Relaxed structures: NaBa4CuC2O10

One point defect at a time was put into NaBa4CuC2O10: Ba vacancy; O interstitial. The perfect cell has 36 atoms. Its lattice was held, and the atoms relaxed.

NaBa4CuC2O10 (I-42m), relaxed in r2SCAN+D4:
{"group": "I-42m", "cell": {"a": 5.811, "c": 15.372}, "sites": [["Ba", "8h", 0, 0.5, 0.1174], ["C", "4e", 0, 0, 0.2322], ["Cu", "2b", 0, 0, 0.5], ["Na", "2a", 0, 0, 0], ["O", "4e", 0, 0, 0.1478], ["O", "8i", 0.137, 0.137, 0.2724], ["O", "8i", 0.2233, 0.2233, 0.5024]]}

A neutral Ba vacancy in NaBa4CuC2O10 (I-42m), 36-atom cell, spin-polarized, relaxed in HSE06:
35
Lattice="-5.8378 -5.8378 0 -5.8378 5.8378 0 -2.9189 -2.9189 -7.7158" pbc="T T T"
O -12.958 -4.438 -7.659
O -10.393 -1.399 -7.659
Na -8.649 -2.951 -7.624
Na -3.027 -2.887 -7.624
Ba -11.676 -2.919 -5.854
Ba -8.757 0 -5.903
Ba -8.757 -5.838 -5.748
O -8.962 -3.029 -5.373
O -8.551 3.029 -5.373
O -12.241 -0.749 -4.348
O -5.272 0.749 -4.348
C -8.853 -3.044 -4.092
C -2.822 -2.794 -4.092
O -6.879 -0.761 -3.954
O -10.635 0.761 -3.954
C -11.566 -0.013 -3.553
C -5.947 0.013 -3.553
O -8.125 -3.932 -3.529
O -3.551 -1.906 -3.529
O -9.509 -2.184 -3.403
O -8.004 2.184 -3.403
O -5.975 -5.89 -2.28
O -5.701 0.052 -2.28
Ba -5.838 -2.919 -2.237
Ba -8.757 0 -1.893
Ba -5.838 2.919 -1.839
Ba -2.919 0 -1.602
O -7.38 -3.919 -0.151
O -4.296 -1.919 -0.151
O -4.283 -4.09 -0.1
O -7.393 -1.748 -0.1
O -4.264 1.727 -0.127
O -7.411 4.111 -0.127
Cu -8.833 -2.851 -0.042
Cu -8.68 2.851 -0.042

A neutral Ba vacancy in NaBa4CuC2O10 (I-42m), 36-atom cell, spin-polarized, relaxed in PBEsol:
35
Lattice="-5.7843 -5.7843 0 -5.7843 5.7843 0 -2.8922 -2.8922 -7.659" pbc="T T T"
O -12.845 -4.394 -7.601
Na -8.566 -2.928 -7.572
Na -3.003 -2.856 -7.572
O -10.293 -1.391 -7.601
Ba -11.569 -2.892 -5.797
Ba -8.677 0 -5.844
Ba -8.677 -5.784 -5.713
O -8.865 -2.996 -5.355
O -8.488 2.996 -5.355
O -12.166 -0.754 -4.302
O -5.187 0.754 -4.302
C -8.768 -3.002 -4.065
C -2.801 -2.782 -4.065
O -6.803 -0.787 -3.954
O -10.55 0.787 -3.954
O -8.038 -3.889 -3.484
O -3.531 -1.895 -3.484
C -11.468 -0.003 -3.525
C -5.885 0.003 -3.525
O -9.442 -2.13 -3.39
O -7.911 2.13 -3.39
O -5.896 -5.829 -2.236
Ba -5.784 -2.892 -2.2
O -5.672 0.045 -2.236
Ba -8.677 0 -1.892
Ba -5.784 2.892 -1.847
Ba -2.892 0 -1.614
O -4.23 -4.113 -0.087
O -7.302 -3.916 -0.148
O -4.267 -1.869 -0.148
O -7.338 -1.671 -0.087
O -4.238 1.7 -0.126
O -7.33 4.085 -0.126
Cu -8.735 -2.833 -0.041
Cu -8.618 2.833 -0.041

A neutral Ba vacancy in NaBa4CuC2O10 (I-42m), 36-atom cell, spin-polarized, relaxed in r2SCAN:
35
Lattice="-5.8258 -5.8258 0 -5.8258 5.8258 0 -2.9129 -2.9129 -7.7131" pbc="T T T"
O -12.935 -4.426 -7.657
O -10.368 -1.399 -7.657
Na -8.628 -2.943 -7.628
Na -3.024 -2.882 -7.628
Ba -8.739 0 -5.882
Ba -11.652 -2.913 -5.833
Ba -8.739 -5.826 -5.741
O -8.912 -3.021 -5.402
O -8.565 3.021 -5.402
O -12.272 -0.772 -4.279
O -5.205 0.772 -4.279
C -8.829 -3.008 -4.114
C -2.823 -2.818 -4.114
O -6.818 -0.774 -3.991
O -10.66 0.774 -3.991
O -8.109 -3.884 -3.511
O -9.508 -2.127 -3.461
O -3.543 -1.942 -3.511
C -11.562 -0.007 -3.532
C -5.916 0.007 -3.532
O -7.969 2.127 -3.461
O -5.924 -5.855 -2.242
Ba -5.826 -2.913 -2.231
O -5.727 0.029 -2.242
Ba -8.739 0 -1.896
Ba -5.826 2.913 -1.862
Ba -2.913 0 -1.636
O -4.271 -4.111 -0.082
O -7.365 -3.935 -0.14
O -4.286 -1.891 -0.14
O -7.381 -1.714 -0.082
O -4.258 1.716 -0.133
O -7.393 4.11 -0.133
Cu -8.808 -2.848 -0.038
Cu -8.669 2.848 -0.038

A neutral Ba vacancy in NaBa4CuC2O10 (I-42m), 36-atom cell, spin-polarized, relaxed in r2SCAN+D4:
35
Lattice="-5.8107 -5.8107 0 -5.8107 5.8107 0 -2.9053 -2.9053 -7.6861" pbc="T T T"
O -12.905 -4.413 -7.631
Na -8.604 -2.937 -7.602
Na -3.017 -2.874 -7.602
O -10.338 -1.398 -7.631
Ba -8.716 0 -5.86
Ba -11.621 -2.905 -5.813
Ba -8.716 -5.811 -5.718
O -8.883 -3.01 -5.386
O -8.549 3.01 -5.386
O -12.249 -0.775 -4.261
O -5.184 0.775 -4.261
C -8.803 -2.997 -4.1
C -2.819 -2.813 -4.1
O -6.793 -0.779 -3.99
O -10.639 0.779 -3.99
O -8.085 -3.873 -3.494
O -3.536 -1.938 -3.494
C -11.535 -0.005 -3.522
C -5.897 0.005 -3.522
O -9.484 -2.117 -3.449
O -7.948 2.117 -3.449
O -5.903 -5.835 -2.23
Ba -5.811 -2.905 -2.226
O -5.718 0.025 -2.23
Ba -8.716 0 -1.89
Ba -5.811 2.905 -1.859
Ba -2.905 0 -1.631
O -4.262 -4.102 -0.08
O -7.342 -3.926 -0.135
O -4.279 -1.884 -0.135
O -7.359 -1.709 -0.08
O -4.249 1.707 -0.131
O -7.372 4.104 -0.131
Cu -8.786 -2.842 -0.036
Cu -8.646 2.842 -0.036

A neutral O interstitial in NaBa4CuC2O10 (I-42m), 36-atom cell, relaxed in HSE06:
37
Lattice="-5.8378 -5.8378 0 -5.8378 5.8378 0 -2.9189 -2.9189 -7.7158" pbc="T T T"
Na -8.827 -2.899 -7.66
O -10.392 -1.334 -7.688
O -7.159 1.271 -7.692
O -7.396 -4.329 -6.825
Ba -11.741 -2.942 -5.972
Ba -8.783 0.015 -5.972
Ba -8.906 -5.977 -5.809
Ba -5.748 -2.82 -5.809
O -8.752 2.864 -5.405
O -9.148 -2.577 -5.091
O -12.4 -0.913 -4.23
O -6.69 -0.782 -4.181
O -10.813 0.674 -4.23
O -5.106 0.802 -4.181
C -2.95 -2.938 -4.107
C -8.709 -3.017 -3.976
O -7.799 -3.927 -3.948
C -11.645 -0.081 -3.623
C -5.9 0.012 -3.56
O -3.766 -2.122 -3.55
O -8.021 2.133 -3.447
O -9.16 -2.565 -2.864
O -5.872 -5.854 -2.332
O -5.904 0.016 -2.275
Ba -6.004 -2.982 -1.86
Ba -2.906 0.116 -1.86
Ba -8.781 -0.044 -1.827
Ba -5.844 2.893 -1.827
O -4.176 -1.712 -0.467
Cu -8.73 2.842 -0.182
O -10.063 1.585 -0.146
O -7.473 4.175 -0.146
Na -5.854 5.804 -0.052
O -7.48 -1.66 -0.004
O -4.228 1.592 -0.004
O -1.645 1.595 -0.016
Cu -2.948 2.898 -0.004

A neutral O interstitial in NaBa4CuC2O10 (I-42m), 36-atom cell, relaxed in PBEsol:
37
Lattice="-5.7843 -5.7843 0 -5.7843 5.7843 0 -2.8922 -2.8922 -7.659" pbc="T T T"
Na -8.747 -2.872 -7.588
O -10.287 -1.332 -7.637
O -7.104 1.27 -7.647
O -7.336 -4.283 -6.722
Ba -11.641 -2.914 -5.924
Ba -8.704 0.023 -5.924
Ba -8.841 -5.937 -5.759
Ba -5.681 -2.777 -5.759
O -8.675 2.841 -5.388
O -9.085 -2.533 -5.048
O -12.314 -0.906 -4.216
O -10.713 0.696 -4.216
O -6.647 -0.785 -4.147
O -5.049 0.813 -4.147
C -8.701 2.867 -4.078
O -7.7 -3.918 -3.954
C -8.618 -3.001 -3.945
C -11.546 -0.072 -3.607
O -3.734 -2.1 -3.504
C -5.846 0.012 -3.524
O -7.92 2.086 -3.431
O -9.047 -2.571 -2.803
O -5.814 -5.805 -2.305
O -5.839 0.005 -2.228
Ba -5.955 -2.952 -1.869
Ba -2.882 0.121 -1.869
Ba -8.701 -0.042 -1.825
Ba -5.792 2.866 -1.825
O -4.158 -1.676 -0.436
O -9.995 1.563 -0.154
Cu -8.656 2.822 -0.19
O -7.398 4.161 -0.154
Na -5.802 5.752 -0.057
O -7.394 -1.635 0
O -4.199 1.56 0
O -1.617 1.567 -0.033
Cu -2.919 2.869 -0.006

A neutral O interstitial in NaBa4CuC2O10 (I-42m), 36-atom cell, relaxed in r2SCAN:
37
Lattice="-5.8258 -5.8258 0 -5.8258 5.8258 0 -2.9129 -2.9129 -7.7131" pbc="T T T"
Na -8.81 -2.891 -7.652
O -10.369 -1.333 -7.689
O -7.154 1.278 -7.703
O -7.39 -4.312 -6.796
Ba -11.725 -2.938 -5.958
Ba -8.764 0.023 -5.958
Ba -8.899 -5.971 -5.805
Ba -5.731 -2.803 -5.805
O -8.744 2.868 -5.431
O -9.129 -2.572 -5.092
O -12.391 -0.907 -4.217
O -6.682 -0.786 -4.157
O -10.795 0.689 -4.217
O -5.09 0.806 -4.157
C -8.76 2.884 -4.125
O -7.759 -3.943 -3.979
C -8.673 -3.028 -3.983
C -11.627 -0.075 -3.609
O -3.743 -2.133 -3.537
C -5.886 0.01 -3.535
O -7.975 2.099 -3.494
O -9.111 -2.59 -2.853
O -5.857 -5.845 -2.311
O -5.884 0.009 -2.243
Ba -5.999 -2.969 -1.886
Ba -2.907 0.123 -1.886
Ba -8.768 -0.038 -1.841
Ba -5.838 2.892 -1.841
O -4.181 -1.695 -0.46
Cu -8.72 2.844 -0.182
O -10.061 1.583 -0.141
O -7.459 4.185 -0.141
Na -5.847 5.797 -0.055
O -7.459 -1.646 -0.001
O -4.23 1.583 -0.001
O -1.638 1.588 -0.034
Cu -2.944 2.894 -0.007

A neutral O interstitial in NaBa4CuC2O10 (I-42m), 36-atom cell, relaxed in r2SCAN+D4:
37
Lattice="-5.8107 -5.8107 0 -5.8107 5.8107 0 -2.9053 -2.9053 -7.6861" pbc="T T T"
O -10.341 -1.33 -7.662
O -7.138 1.277 -7.676
Na -8.787 -2.885 -7.62
O -7.37 -4.301 -6.763
Ba -11.696 -2.93 -5.936
Ba -8.741 0.025 -5.936
Ba -8.877 -5.958 -5.783
Ba -5.714 -2.794 -5.783
O -8.723 2.862 -5.414
O -9.11 -2.561 -5.071
O -12.363 -0.904 -4.207
O -10.767 0.692 -4.207
O -6.668 -0.785 -4.144
O -5.076 0.808 -4.144
C -8.736 2.875 -4.109
O -7.734 -3.937 -3.972
C -8.648 -3.023 -3.968
C -11.598 -0.074 -3.599
O -3.732 -2.129 -3.517
C -5.872 0.011 -3.522
O -7.95 2.089 -3.482
O -9.08 -2.592 -2.832
O -5.84 -5.831 -2.301
O -5.869 0.008 -2.231
Ba -5.985 -2.962 -1.885
Ba -2.899 0.124 -1.885
Ba -8.745 -0.038 -1.838
Ba -5.822 2.885 -1.838
O -4.176 -1.685 -0.46
Cu -8.699 2.838 -0.183
O -10.039 1.578 -0.143
O -7.439 4.178 -0.143
Na -5.833 5.783 -0.055
O -7.437 -1.64 0
O -4.221 1.576 0
O -1.632 1.582 -0.035
Cu -2.936 2.886 -0.007
